Relaxed structures: YGa2AlN4

Biaxial strain was applied to YGa2AlN4 in the (001) plane. Positive strain is tensile. Indices refer to the conventional cell of the ordered crystal (Pm). The atoms and the rest of the lattice relaxed, so that the only stress is the imposed one.

YGa2AlN4 (Pm), relaxed in LDA (VASP):
{"group": "Pm", "cell": {"a": 5.213, "b": 3.277, "c": 5.763, "beta": 90.2}, "sites": [["Al", "1a", 0.4987, 0, 0.6775], ["Ga", "1b", 0.5006, 0.5, 0.157], ["Ga", "1b", 0.9931, 0.5, 0.83], ["N", "1a", 0.4253, 0, 0.3444], ["N", "1a", 0.8572, 0, 0.6971], ["N", "1b", 0.3724, 0.5, 0.8253], ["N", "1b", 0.8635, 0.5, 0.1324], ["Y", "1a", 0.9892, 0, 0.3362]]}

YGa2AlN4 (Pm), -0.8% biaxial strain in the (001) plane, relaxed in LDA (VASP):
{"group": "Pm", "cell": {"a": 5.171, "b": 3.251, "c": 5.804, "beta": 90.2}, "sites": [["Al", "1a", 0.498, 0, 0.6777], ["Ga", "1b", 0.4995, 0.5, 0.1563], ["Ga", "1b", 0.993, 0.5, 0.8302], ["N", "1a", 0.4262, 0, 0.3455], ["N", "1a", 0.8581, 0, 0.6961], ["N", "1b", 0.3732, 0.5, 0.8265], ["N", "1b", 0.8648, 0.5, 0.1306], ["Y", "1a", 0.9872, 0, 0.337]]}

YGa2AlN4 (Pm), -1.6% biaxial strain in the (001) plane, relaxed in LDA (VASP):
{"group": "Pm", "cell": {"a": 5.129, "b": 3.225, "c": 5.847, "beta": 90.21}, "sites": [["Al", "1a", 0.4974, 0, 0.678], ["Ga", "1b", 0.4984, 0.5, 0.1557], ["Ga", "1b", 0.9928, 0.5, 0.8304], ["N", "1a", 0.4271, 0, 0.3466], ["N", "1a", 0.8591, 0, 0.6951], ["N", "1b", 0.3741, 0.5, 0.8277], ["N", "1b", 0.8662, 0.5, 0.1288], ["Y", "1a", 0.985, 0, 0.3378]]}

YGa2AlN4 (Pm), -2.4% biaxial strain in the (001) plane, relaxed in LDA (VASP):
{"group": "Pm", "cell": {"a": 5.087, "b": 3.199, "c": 5.889, "beta": 90.2}, "sites": [["Al", "1a", 0.4967, 0, 0.6781], ["Ga", "1b", 0.4971, 0.5, 0.155], ["Ga", "1b", 0.9925, 0.5, 0.8307], ["N", "1a", 0.428, 0, 0.3478], ["N", "1a", 0.8602, 0, 0.6939], ["N", "1b", 0.3751, 0.5, 0.829], ["N", "1b", 0.8675, 0.5, 0.1271], ["Y", "1a", 0.9828, 0, 0.3384]]}

YGa2AlN4 (Pm), -2.4% biaxial strain in the (001) plane, other dimensions held, relaxed in LDA (VASP):
{"group": "Pm", "cell": {"a": 5.087, "b": 3.199, "c": 5.763, "beta": 90.19}, "sites": [["Al", "1a", 0.4969, 0, 0.6777], ["Ga", "1b", 0.4974, 0.5, 0.1557], ["Ga", "1b", 0.9935, 0.5, 0.8294], ["N", "1a", 0.4279, 0, 0.3468], ["N", "1a", 0.8584, 0, 0.6961], ["N", "1b", 0.3742, 0.5, 0.8273], ["N", "1b", 0.8655, 0.5, 0.1289], ["Y", "1a", 0.9862, 0, 0.3381]]}
